Relaxed structures: Zr3NbBi

Films of Zr3NbBi were cut with (001) or (100) faces. Each has the bulk's composition, and bare surfaces. Indices refer to the conventional cell of the ordered crystal (C2/m). The in-plane lattice was held at the bulk's, and all atoms relaxed.

Zr3NbBi (C2/m), relaxed in PBEsol:
{"group": "C2/m", "cell": {"a": 10.976, "b": 3.64, "c": 11.035, "beta": 94.22}, "sites": [["Bi", "4i", 0.1419, 0, 0.0849], ["Nb", "4i", 0.1579, 0.5, 0.5338], ["Zr", "4i", 0.0362, 0, 0.3549], ["Zr", "4i", 0.0681, 0.5, 0.8653], ["Zr", "4i", 0.2493, 0, 0.7198]]}

The (001) surface of Zr3NbBi (C2/m), 11.0 Å film, relaxed in r2SCAN:
10
Lattice="3.6962 0 0 -1.8481 5.5705 0 0 0 22.1357" pbc="T T F"
Bi 1.848 4.366 6.434
Zr 1.848 1.107 7.272
Zr 0 3.16 8.62
Zr 1.848 5.543 9.537
Nb 1.848 2.137 10.621
Nb 0 4.258 11.515
Zr 0 0.852 12.599
Zr 1.848 3.235 13.516
Zr 0 5.288 14.864
Bi 0 2.03 15.702

The (001) surface of Zr3NbBi (C2/m), 11.0 Å film, relaxed in PBEsol:
10
Lattice="3.6398 0 0 -1.8199 5.4878 0 0 0 22.1357" pbc="T T F"
Bi 1.82 4.322 6.457
Zr 1.82 1.151 7.331
Zr 0 3.121 8.656
Zr 1.82 5.45 9.536
Nb 1.82 2.071 10.605
Nb 0 4.229 11.531
Zr 0 0.85 12.599
Zr 1.82 3.179 13.48
Zr 0 5.149 14.805
Bi 0 1.978 15.679

The (100) surface of Zr3NbBi (C2/m), 10.9 Å film, relaxed in r2SCAN:
20
Lattice="11.1464 0 0 0 3.6962 0 0 0 23.1525" pbc="T T F"
Bi 10.207 0 6.451
Zr 7.176 0 6.937
Zr 1.503 1.848 6.935
Nb 5.529 1.848 8.329
Zr 3.257 0 8.727
Zr 8.896 1.848 8.686
Bi 0.977 1.848 9.815
Nb 6.779 0 9.947
Zr 4.37 1.848 11.046
Zr 9.915 0 11.099
Zr 2.048 0 12.054
Zr 7.592 1.848 12.106
Nb 5.184 0 13.205
Bi 10.986 1.848 13.338
Zr 8.706 0 14.425
Zr 3.067 1.848 14.467
Nb 6.434 1.848 14.824
Zr 4.786 0 16.215
Zr 10.459 1.848 16.218
Bi 1.756 0 16.701

The (100) surface of Zr3NbBi (C2/m), 10.9 Å film, relaxed in PBEsol:
20
Lattice="11.0355 0 0 0 3.6398 0 0 0 23.1525" pbc="T T F"
Bi 10.224 0 6.632
Zr 7.15 0 6.972
Zr 1.672 1.82 6.954
Nb 5.449 1.82 8.274
Zr 3.24 0 8.83
Zr 8.761 1.82 8.767
Bi 0.929 1.82 9.799
Nb 6.641 0 9.963
Zr 9.807 0 11.101
Zr 4.345 1.82 11.085
Zr 2.037 0 12.052
Zr 7.499 1.82 12.068
Nb 5.203 0 13.19
Bi 10.914 1.82 13.353
Zr 8.604 0 14.323
Zr 3.082 1.82 14.386
Nb 6.394 1.82 14.879
Zr 4.694 0 16.18
Zr 10.171 1.82 16.198
Bi 1.62 0 16.521
